Relaxed structures: InGaPAs

A uniaxial stress strained InGaPAs along [0001]. Positive strain is tensile. Indices refer to the conventional cell of the ordered crystal (P3m1). The atoms and the rest of the lattice relaxed, so that the only stress is the imposed one.

InGaPAs (P3m1), -1% uniaxial strain along [0001], relaxed in PBE (VASP):
{"group": "P3m1", "cell": {"a": 4.137, "c": 6.729}, "sites": [["As", "1c", "2/3", "1/3", 0.612], ["Ga", "1b", "1/3", "2/3", 0.4934], ["In", "1c", "2/3", "1/3", 0.0073], ["P", "1b", "1/3", "2/3", 0.1394]]}

InGaPAs (P3m1), -2% uniaxial strain along [0001], relaxed in PBE (VASP):
{"group": "P3m1", "cell": {"a": 4.145, "c": 6.661}, "sites": [["As", "1c", "2/3", "1/3", 0.6111], ["Ga", "1b", "1/3", "2/3", 0.4943], ["In", "1c", "2/3", "1/3", 0.0082], ["P", "1b", "1/3", "2/3", 0.1383]]}

InGaPAs (P3m1), -3% uniaxial strain along [0001], relaxed in PBE (VASP):
{"group": "P3m1", "cell": {"a": 4.155, "c": 6.593}, "sites": [["As", "1c", "2/3", "1/3", 0.6102], ["Ga", "1b", "1/3", "2/3", 0.4953], ["In", "1c", "2/3", "1/3", 0.0093], ["P", "1b", "1/3", "2/3", 0.1372]]}

InGaPAs (P3m1), -3% uniaxial strain along [0001], other dimensions held, relaxed in PBE (VASP):
{"group": "P3m1", "cell": {"a": 4.129, "c": 6.593}, "sites": [["As", "1c", "2/3", "1/3", 0.6105], ["Ga", "1b", "1/3", "2/3", 0.4951], ["In", "1c", "2/3", "1/3", 0.0086], ["P", "1b", "1/3", "2/3", 0.1378]]}
